Relaxed structures: MnRhCoSn

In MnRhCoSn, every Rh atom was replaced by Ir or Pt. Each began in the structure of MnRhCoSn, and the atoms and the lattice relaxed within its symmetry.

MnRhCoSn (F-43m), spin-polarized, relaxed in r2SCAN (VASP):
{"group": "F-43m", "cell": {"a": 6.144}, "sites": [["Co", "4c", 0.25, 0.25, 0.25], ["Mn", "4a", 0, 0, 0], ["Rh", "4d", 0.25, 0.25, 0.75], ["Sn", "4b", 0, 0, 0.5]]}

MnRhCoSn (F-43m), spin-polarized, relaxed in SOGGA11 (VASP):
{"group": "F-43m", "cell": {"a": 6.228}, "sites": [["Co", "4c", 0.25, 0.25, 0.25], ["Mn", "4a", 0, 0, 0], ["Rh", "4d", 0.25, 0.25, 0.75], ["Sn", "4b", 0, 0, 0.5]]}

MnRhCoSn (F-43m), spin-polarized, relaxed in TPSS (VASP):
{"group": "F-43m", "cell": {"a": 6.11}, "sites": [["Co", "4c", 0.25, 0.25, 0.25], ["Mn", "4a", 0, 0, 0], ["Rh", "4d", 0.25, 0.25, 0.75], ["Sn", "4b", 0, 0, 0.5]]}

MnIrCoSn (F-43m), spin-polarized, relaxed in SOGGA11 (VASP):
{"group": "F-43m", "cell": {"a": 6.244}, "sites": [["Co", "4c", 0.25, 0.25, 0.25], ["Ir", "4d", 0.25, 0.25, 0.75], ["Mn", "4a", 0, 0, 0], ["Sn", "4b", 0, 0, 0.5]]}

MnIrCoSn (F-43m), spin-polarized, relaxed in TPSS (VASP):
{"group": "F-43m", "cell": {"a": 6.142}, "sites": [["Co", "4c", 0.25, 0.25, 0.25], ["Ir", "4d", 0.25, 0.25, 0.75], ["Mn", "4a", 0, 0, 0], ["Sn", "4b", 0, 0, 0.5]]}

MnPtCoSn (F-43m), spin-polarized, unstable to distortion according to a learned potential, relaxed in PBEsol (VASP):
{"group": "F-43m", "cell": {"a": 6.178}, "sites": [["Co", "4c", 0.25, 0.25, 0.25], ["Mn", "4a", 0, 0, 0], ["Pt", "4d", 0.25, 0.25, 0.75], ["Sn", "4b", 0, 0, 0.5]]}

MnPtCoSn (F-43m), spin-polarized, unstable to distortion according to a learned potential, relaxed in SOGGA11 (VASP):
{"group": "F-43m", "cell": {"a": 6.321}, "sites": [["Co", "4c", 0.25, 0.25, 0.25], ["Mn", "4a", 0, 0, 0], ["Pt", "4d", 0.25, 0.25, 0.75], ["Sn", "4b", 0, 0, 0.5]]}

MnPtCoSn (F-43m), spin-polarized, unstable to distortion according to a learned potential, relaxed in TPSS (VASP):
{"group": "F-43m", "cell": {"a": 6.232}, "sites": [["Co", "4c", 0.25, 0.25, 0.25], ["Mn", "4a", 0, 0, 0], ["Pt", "4d", 0.25, 0.25, 0.75], ["Sn", "4b", 0, 0, 0.5]]}
